Relaxed structures: HfSn2GeO8

In HfSn2GeO8, every Sn atom was replaced by Ti or Pb. Each began in the structure of HfSn2GeO8, and the atoms and the lattice relaxed within its symmetry.

HfSn2GeO8 (Pmmm), relaxed in r2SCAN (our DFT code):
{"group": "Pmmm", "cell": {"a": 3.127, "b": 6.651, "c": 6.686}, "sites": [["Ge", "1f", 0.5, 0.5, 0], ["Hf", "1d", 0.5, 0, 0.5], ["O", "2o", 0.5, 0.2075, 0], ["O", "2p", 0.5, 0.3067, 0.5], ["O", "2q", 0, 0, 0.3022], ["O", "2r", 0, 0.5, 0.182], ["Sn", "1a", 0, 0, 0], ["Sn", "1g", 0, 0.5, 0.5]]}

HfSn2GeO8 (Pmmm), relaxed in AM05 (VASP):
{"group": "Pmmm", "cell": {"a": 3.128, "b": 6.668, "c": 6.699}, "sites": [["Ge", "1f", 0.5, 0.5, 0], ["Hf", "1d", 0.5, 0, 0.5], ["O", "2o", 0.5, 0.2071, 0], ["O", "2p", 0.5, 0.3054, 0.5], ["O", "2q", 0, 0, 0.3043], ["O", "2r", 0, 0.5, 0.1816], ["Sn", "1a", 0, 0, 0], ["Sn", "1g", 0, 0.5, 0.5]]}

HfSn2GeO8 (Pmmm), relaxed in r2SCAN+rVV10 (our DFT code):
{"group": "Pmmm", "cell": {"a": 3.124, "b": 6.632, "c": 6.666}, "sites": [["Ge", "1f", 0.5, 0.5, 0], ["Hf", "1d", 0.5, 0, 0.5], ["O", "2o", 0.5, 0.2078, 0], ["O", "2p", 0.5, 0.3066, 0.5], ["O", "2q", 0, 0, 0.3021], ["O", "2r", 0, 0.5, 0.1822], ["Sn", "1a", 0, 0, 0], ["Sn", "1g", 0, 0.5, 0.5]]}

HfSn2GeO8 (Pmmm), relaxed in r2SCAN-L (VASP):
{"group": "Pmmm", "cell": {"a": 3.142, "b": 6.666, "c": 6.698}, "sites": [["Ge", "1f", 0.5, 0.5, 0], ["Hf", "1d", 0.5, 0, 0.5], ["O", "2o", 0.5, 0.2072, 0], ["O", "2p", 0.5, 0.3058, 0.5], ["O", "2q", 0, 0, 0.3037], ["O", "2r", 0, 0.5, 0.1821], ["Sn", "1a", 0, 0, 0], ["Sn", "1g", 0, 0.5, 0.5]]}

HfTi2GeO8 (Pmmm), relaxed in r2SCAN (our DFT code):
{"group": "Pmmm", "cell": {"a": 3.005, "b": 6.545, "c": 6.553}, "sites": [["Ge", "1f", 0.5, 0.5, 0], ["Hf", "1d", 0.5, 0, 0.5], ["O", "2o", 0.5, 0.2, 0], ["O", "2p", 0.5, 0.3138, 0.5], ["O", "2q", 0, 0, 0.2931], ["O", "2r", 0, 0.5, 0.1892], ["Ti", "1a", 0, 0, 0], ["Ti", "1g", 0, 0.5, 0.5]]}

HfTi2GeO8 (Pmmm), relaxed in AM05 (VASP):
{"group": "Pmmm", "cell": {"a": 2.996, "b": 6.548, "c": 6.554}, "sites": [["Ge", "1f", 0.5, 0.5, 0], ["Hf", "1d", 0.5, 0, 0.5], ["O", "2o", 0.5, 0.1989, 0], ["O", "2p", 0.5, 0.3133, 0.5], ["O", "2q", 0, 0, 0.2941], ["O", "2r", 0, 0.5, 0.1898], ["Ti", "1a", 0, 0, 0], ["Ti", "1g", 0, 0.5, 0.5]]}

HfTi2GeO8 (Pmmm), relaxed in r2SCAN+rVV10 (our DFT code):
{"group": "Pmmm", "cell": {"a": 3.002, "b": 6.527, "c": 6.535}, "sites": [["Ge", "1f", 0.5, 0.5, 0], ["Hf", "1d", 0.5, 0, 0.5], ["O", "2o", 0.5, 0.2004, 0], ["O", "2p", 0.5, 0.3136, 0.5], ["O", "2q", 0, 0, 0.2929], ["O", "2r", 0, 0.5, 0.1895], ["Ti", "1a", 0, 0, 0], ["Ti", "1g", 0, 0.5, 0.5]]}

HfTi2GeO8 (Pmmm), relaxed in r2SCAN-L (VASP):
{"group": "Pmmm", "cell": {"a": 3.013, "b": 6.557, "c": 6.562}, "sites": [["Ge", "1f", 0.5, 0.5, 0], ["Hf", "1d", 0.5, 0, 0.5], ["O", "2o", 0.5, 0.1993, 0], ["O", "2p", 0.5, 0.3132, 0.5], ["O", "2q", 0, 0, 0.2941], ["O", "2r", 0, 0.5, 0.19], ["Ti", "1a", 0, 0, 0], ["Ti", "1g", 0, 0.5, 0.5]]}

HfPb2GeO8 (Pmmm), relaxed in PBEsol (our DFT code):
{"group": "Pmmm", "cell": {"a": 3.216, "b": 6.825, "c": 6.881}, "sites": [["Ge", "1f", 0.5, 0.5, 0], ["Hf", "1d", 0.5, 0, 0.5], ["O", "2o", 0.5, 0.2166, 0], ["O", "2p", 0.5, 0.2983, 0.5], ["O", "2q", 0, 0, 0.3119], ["O", "2r", 0, 0.5, 0.1747], ["Pb", "1a", 0, 0, 0], ["Pb", "1g", 0, 0.5, 0.5]]}

HfPb2GeO8 (Pmmm), relaxed in AM05 (VASP):
{"group": "Pmmm", "cell": {"a": 3.21, "b": 6.829, "c": 6.888}, "sites": [["Ge", "1f", 0.5, 0.5, 0], ["Hf", "1d", 0.5, 0, 0.5], ["O", "2o", 0.5, 0.2166, 0], ["O", "2p", 0.5, 0.2977, 0.5], ["O", "2q", 0, 0, 0.3128], ["O", "2r", 0, 0.5, 0.1745], ["Pb", "1a", 0, 0, 0], ["Pb", "1g", 0, 0.5, 0.5]]}

HfPb2GeO8 (Pmmm), relaxed in r2SCAN+rVV10 (our DFT code):
{"group": "Pmmm", "cell": {"a": 3.21, "b": 6.785, "c": 6.842}, "sites": [["Ge", "1f", 0.5, 0.5, 0], ["Hf", "1d", 0.5, 0, 0.5], ["O", "2o", 0.5, 0.2172, 0], ["O", "2p", 0.5, 0.2989, 0.5], ["O", "2q", 0, 0, 0.3104], ["O", "2r", 0, 0.5, 0.1753], ["Pb", "1a", 0, 0, 0], ["Pb", "1g", 0, 0.5, 0.5]]}

HfPb2GeO8 (Pmmm), relaxed in r2SCAN-L (VASP):
{"group": "Pmmm", "cell": {"a": 3.229, "b": 6.832, "c": 6.887}, "sites": [["Ge", "1f", 0.5, 0.5, 0], ["Hf", "1d", 0.5, 0, 0.5], ["O", "2o", 0.5, 0.2171, 0], ["O", "2p", 0.5, 0.2976, 0.5], ["O", "2q", 0, 0, 0.3124], ["O", "2r", 0, 0.5, 0.1749], ["Pb", "1a", 0, 0, 0], ["Pb", "1g", 0, 0.5, 0.5]]}

HfPb2GeO8 (Pmmm), held on the lattice of HfSn2GeO8, relaxed in r2SCAN (our DFT code):
{"group": "Pmmm", "cell": {"a": 3.127, "b": 6.651, "c": 6.686}, "sites": [["Ge", "1f", 0.5, 0.5, 0], ["Hf", "1d", 0.5, 0, 0.5], ["O", "2o", 0.5, 0.2187, 0], ["O", "2p", 0.5, 0.2982, 0.5], ["O", "2q", 0, 0, 0.3079], ["O", "2r", 0, 0.5, 0.1766], ["Pb", "1a", 0, 0, 0], ["Pb", "1g", 0, 0.5, 0.5]]}

HfPb2GeO8 (Pmmm), held on the lattice of HfSn2GeO8, relaxed in PBEsol (our DFT code):
{"group": "Pmmm", "cell": {"a": 3.131, "b": 6.666, "c": 6.696}, "sites": [["Ge", "1f", 0.5, 0.5, 0], ["Hf", "1d", 0.5, 0, 0.5], ["O", "2o", 0.5, 0.2181, 0], ["O", "2p", 0.5, 0.2977, 0.5], ["O", "2q", 0, 0, 0.3089], ["O", "2r", 0, 0.5, 0.1765], ["Pb", "1a", 0, 0, 0], ["Pb", "1g", 0, 0.5, 0.5]]}

HfPb2GeO8 (Pmmm), held on the lattice of HfSn2GeO8, relaxed in AM05 (VASP):
{"group": "Pmmm", "cell": {"a": 3.128, "b": 6.668, "c": 6.699}, "sites": [["Ge", "1f", 0.5, 0.5, 0], ["Hf", "1d", 0.5, 0, 0.5], ["O", "2o", 0.5, 0.2182, 0], ["O", "2p", 0.5, 0.2972, 0.5], ["O", "2q", 0, 0, 0.3096], ["O", "2r", 0, 0.5, 0.1763], ["Pb", "1a", 0, 0, 0], ["Pb", "1g", 0, 0.5, 0.5]]}

HfPb2GeO8 (Pmmm), held on the lattice of HfSn2GeO8, relaxed in r2SCAN+rVV10 (our DFT code):
{"group": "Pmmm", "cell": {"a": 3.124, "b": 6.632, "c": 6.666}, "sites": [["Ge", "1f", 0.5, 0.5, 0], ["Hf", "1d", 0.5, 0, 0.5], ["O", "2o", 0.5, 0.2188, 0], ["O", "2p", 0.5, 0.2982, 0.5], ["O", "2q", 0, 0, 0.3078], ["O", "2r", 0, 0.5, 0.1768], ["Pb", "1a", 0, 0, 0], ["Pb", "1g", 0, 0.5, 0.5]]}

HfPb2GeO8 (Pmmm), held on the lattice of HfSn2GeO8, relaxed in r2SCAN-L (VASP):
{"group": "Pmmm", "cell": {"a": 3.142, "b": 6.666, "c": 6.698}, "sites": [["Ge", "1f", 0.5, 0.5, 0], ["Hf", "1d", 0.5, 0, 0.5], ["O", "2o", 0.5, 0.2186, 0], ["O", "2p", 0.5, 0.2972, 0.5], ["O", "2q", 0, 0, 0.3094], ["O", "2r", 0, 0.5, 0.1766], ["Pb", "1a", 0, 0, 0], ["Pb", "1g", 0, 0.5, 0.5]]}
